Relaxed structures: GaAl5As4Sb2

One point defect at a time was put into GaAl5As4Sb2: As vacancy (site 1 of 3); Ga-on-As antisite (site 1 of 3); Ga interstitial. The perfect cell has 24 atoms. Its lattice was held, and the atoms relaxed.

GaAl5As4Sb2 (P2), relaxed in r2SCAN+D4:
{"group": "P2", "cell": {"a": 5.823, "b": 5.824, "c": 9.191, "beta": 108.46}, "sites": [["Al", "1c", 0.5, 0.5267, 0], ["Al", "2e", 0.1807, 0.5055, 0.3412], ["Al", "2e", 0.3395, 0.9933, 0.6584], ["As", "1b", 0, 0.749, 0.5], ["As", "1d", 0.5, 0.2501, 0.5], ["As", "2e", 0.3361, 0.75, 0.1732], ["Ga", "1a", 0, 0.9774, 0], ["Sb", "2e", 0.1666, 0.2496, 0.8321]]}

A neutral As vacancy (site 1 of 3) in GaAl5As4Sb2 (P2), 24-atom cell, relaxed in r2SCAN:
23
Lattice="5.8431 -5.8447 0.0006 5.8431 5.8447 0.0006 -2.9207 0 8.7489" pbc="T T T"
Al 8.808 -2.747 0.055
Ga 11.594 -0.068 0.054
Sb 4.29 -4.188 1.371
As 1.465 -1.399 1.461
Sb 4.41 1.425 1.472
As 7.319 -1.483 1.57
Al 8.707 0.033 2.939
Al 5.914 2.998 2.936
Al 5.945 -2.968 3.028
Al 2.815 0.003 3
As 4.433 -1.406 4.343
As 7.273 1.491 4.378
As 4.342 4.364 4.351
As 1.383 1.309 4.531
Al 3.137 -3.077 5.533
Al 5.884 0.006 5.845
Al 2.848 2.896 5.771
Al 0.015 -0.327 5.983
As 7.314 -1.454 7.241
Sb 4.41 -4.401 7.361
Sb 4.369 1.489 7.389
Al 0.108 -2.367 8.46
Ga 2.781 -0.358 8.691

A neutral As vacancy (site 1 of 3) in GaAl5As4Sb2 (P2), 24-atom cell, relaxed in PBEsol:
23
Lattice="5.8339 -5.8351 -0.0004 5.8339 5.8351 -0.0004 -2.9175 0 8.7322" pbc="T T T"
Al 8.803 -2.744 0.056
Ga 11.57 -0.064 0.057
Sb 4.268 -4.159 1.35
As 1.471 -1.398 1.44
Sb 4.417 1.399 1.449
As 7.3 -1.488 1.572
Al 8.687 0.053 2.933
Al 5.912 2.987 2.914
Al 5.927 -2.977 3.036
Al 2.806 0.007 2.99
As 4.427 -1.392 4.332
As 4.331 4.351 4.326
As 7.258 1.504 4.384
As 1.372 1.288 4.539
Al 3.108 -3.026 5.567
Al 5.866 0.017 5.842
Al 2.849 2.882 5.759
Al 0.021 -0.362 5.983
As 7.307 -1.449 7.221
Sb 4.411 -4.405 7.348
Sb 4.36 1.489 7.408
Al 0.135 -2.319 8.406
Ga 2.765 -0.407 8.646

A neutral As vacancy (site 1 of 3) in GaAl5As4Sb2 (P2), 24-atom cell, relaxed in r2SCAN+D4:
23
Lattice="5.8228 -5.8245 0.0003 5.8228 5.8245 0.0003 -2.9109 0 8.7179" pbc="T T T"
Al 8.778 -2.738 0.055
Ga 11.554 -0.068 0.055
Sb 4.273 -4.167 1.361
As 1.465 -1.396 1.45
Sb 4.397 1.414 1.462
As 7.292 -1.48 1.568
Al 8.676 0.04 2.929
Al 5.896 2.986 2.92
Al 5.922 -2.962 3.024
Al 2.805 0.001 2.989
As 4.415 -1.399 4.33
As 4.324 4.348 4.329
As 7.246 1.492 4.367
As 1.376 1.296 4.52
Al 3.111 -3.047 5.533
Al 2.838 2.884 5.749
Al 5.862 0.008 5.824
Al 0.017 -0.339 5.966
As 7.289 -1.449 7.213
Sb 4.396 -4.389 7.333
Sb 4.355 1.484 7.368
Al 0.122 -2.345 8.417
Ga 2.77 -0.37 8.653

A neutral Ga-on-As antisite (site 1 of 3) in GaAl5As4Sb2 (P2), 24-atom cell, relaxed in r2SCAN:
24
Lattice="5.8431 -5.8447 0.0006 5.8431 5.8447 0.0006 -2.9207 0 8.7489" pbc="T T T"
Ga 5.834 -0.217 0.047
Al 2.878 -2.698 0.105
Sb 4.371 -4.375 1.489
As 7.354 -1.481 1.509
Sb 4.395 1.451 1.457
As 1.394 -1.426 1.577
Al 5.943 -2.882 2.963
Al 8.707 -0.055 2.988
Al 2.869 -0.019 2.993
Al 5.871 2.952 3.013
As 4.445 -1.441 4.325
As 7.311 1.449 4.347
As 1.463 1.463 4.381
As 4.336 4.348 4.379
Al 2.885 -2.837 5.651
Al 0.042 -0.081 5.685
Al 5.914 -0.016 5.77
Al 2.853 2.94 5.799
Sb 4.38 -4.385 7.246
Ga 1.471 -1.502 7.241
As 7.308 -1.45 7.237
Sb 4.393 1.459 7.329
Al 5.862 -2.783 8.725
Ga 2.909 5.742 8.745

A neutral Ga-on-As antisite (site 1 of 3) in GaAl5As4Sb2 (P2), 24-atom cell, relaxed in PBEsol:
24
Lattice="5.8339 -5.8351 -0.0004 5.8339 5.8351 -0.0004 -2.9175 0 8.7322" pbc="T T T"
Ga 5.819 -0.221 0.038
Al 2.878 -2.681 0.106
Sb 4.389 1.446 1.446
Sb 4.362 -4.368 1.483
As 7.339 -1.477 1.497
As 1.385 -1.418 1.577
Al 5.936 -2.878 2.954
Al 8.692 -0.058 2.98
Al 2.864 -0.016 2.989
Al 5.857 2.945 3.009
As 4.44 -1.438 4.315
As 7.298 1.445 4.336
As 1.46 1.462 4.377
As 4.325 4.338 4.373
Al 2.88 -2.834 5.637
Al 0.046 -0.086 5.678
Al 5.902 -0.012 5.762
Al 2.85 2.931 5.794
Sb 4.371 -4.38 7.227
Ga 1.469 -1.504 7.218
As 7.299 -1.444 7.222
Sb 4.387 1.457 7.33
Al 5.851 -2.778 8.701
Ga 2.903 5.734 8.727

A neutral Ga-on-As antisite (site 1 of 3) in GaAl5As4Sb2 (P2), 24-atom cell, relaxed in r2SCAN+D4:
24
Lattice="5.8228 -5.8245 0.0003 5.8228 5.8245 0.0003 -2.9109 0 8.7179" pbc="T T T"
Ga 5.813 -0.219 0.045
Al 2.868 -2.684 0.104
Sb 4.379 1.445 1.45
Sb 4.356 -4.359 1.482
As 7.328 -1.476 1.503
As 1.387 -1.419 1.573
Al 5.923 -2.872 2.953
Al 8.676 -0.055 2.977
Al 2.859 -0.019 2.983
Al 5.849 2.941 3.003
As 4.43 -1.435 4.309
As 7.285 1.445 4.331
As 1.458 1.458 4.366
As 4.319 4.332 4.363
Al 2.875 -2.826 5.63
Al 0.043 -0.084 5.665
Al 5.894 -0.015 5.75
Al 2.843 2.929 5.779
Sb 4.365 -4.37 7.219
Ga 1.465 -1.498 7.213
As 7.283 -1.444 7.211
Sb 4.378 1.454 7.306
Al 5.841 -2.773 8.692
Ga 2.899 5.721 8.713

A neutral Ga interstitial in GaAl5As4Sb2 (P2), 24-atom cell, relaxed in r2SCAN:
25
Lattice="5.8431 -5.8447 0.0006 5.8431 5.8447 0.0006 -2.9207 0 8.7489" pbc="T T T"
Ga 1.416 1.402 1.398
Sb 4.304 -4.368 1.476
As 1.483 -1.463 1.524
As 7.308 -1.449 1.526
Sb 4.449 1.469 1.482
Al 8.7 -0.061 3.03
Al 5.94 2.987 3.02
Al 5.851 -2.844 3.051
Al 2.938 -0.086 3.057
As 1.465 1.446 4.393
As 7.316 1.473 4.383
As 4.402 4.385 4.373
As 4.388 -1.457 4.464
Al 2.887 2.952 5.719
Al 2.824 -2.864 5.777
Al 0.089 -0.081 5.757
Al 5.902 0.009 5.755
As 7.263 -1.497 7.118
Sb 4.378 -4.395 7.224
As 1.475 -1.444 7.259
Sb 4.391 1.492 7.277
Al -0.002 -2.731 8.731
Al 5.892 -2.743 8.711
Ga 2.955 -0.13 8.736
Ga 2.8 5.62 8.662

A neutral Ga interstitial in GaAl5As4Sb2 (P2), 24-atom cell, relaxed in PBEsol:
25
Lattice="5.8339 -5.8351 -0.0004 5.8339 5.8351 -0.0004 -2.9175 0 8.7322" pbc="T T T"
Ga 1.428 1.418 1.42
Sb 4.307 -4.365 1.473
As 7.295 -1.463 1.52
As 1.468 -1.433 1.515
Sb 4.44 1.457 1.477
Al 8.681 -0.069 3.016
Al 5.924 2.995 3.003
Al 5.825 -2.822 3.063
Al 2.942 -0.106 3.064
As 1.458 1.442 4.368
As 7.306 1.479 4.354
As 4.393 4.38 4.359
As 4.375 -1.458 4.493
Al 0.09 -0.085 5.738
Al 5.898 0.03 5.738
Al 2.887 2.938 5.689
Al 2.809 -2.875 5.781
As 7.259 -1.493 7.077
Sb 4.372 -4.405 7.222
As 1.471 -1.44 7.247
Sb 4.382 1.492 7.273
Ga 2.787 5.605 8.639
Al -0.007 -2.716 8.721
Al 5.895 -2.736 8.678
Ga 2.953 -0.142 8.718

A neutral Ga interstitial in GaAl5As4Sb2 (P2), 24-atom cell, relaxed in r2SCAN+D4:
25
Lattice="5.8228 -5.8245 0.0003 5.8228 5.8245 0.0003 -2.9109 0 8.7179" pbc="T T T"
Ga 1.411 1.398 1.395
Sb 4.289 -4.352 1.47
As 1.477 -1.454 1.518
As 7.283 -1.446 1.52
Sb 4.435 1.464 1.477
Al 5.829 -2.832 3.043
Al 2.93 -0.088 3.048
Al 8.669 -0.061 3.019
Al 5.92 2.98 3.008
As 1.459 1.441 4.376
As 7.291 1.47 4.365
As 4.387 4.369 4.356
As 4.372 -1.453 4.453
Al 0.089 -0.081 5.737
Al 5.882 0.011 5.733
Al 2.878 2.941 5.696
Al 2.812 -2.855 5.758
As 7.237 -1.494 7.087
Sb 4.361 -4.383 7.199
As 1.471 -1.438 7.234
Sb 4.377 1.488 7.253
Ga 2.786 5.596 8.63
Al -0.003 -2.718 8.701
Al 5.872 -2.734 8.678
Ga 2.946 -0.131 8.705
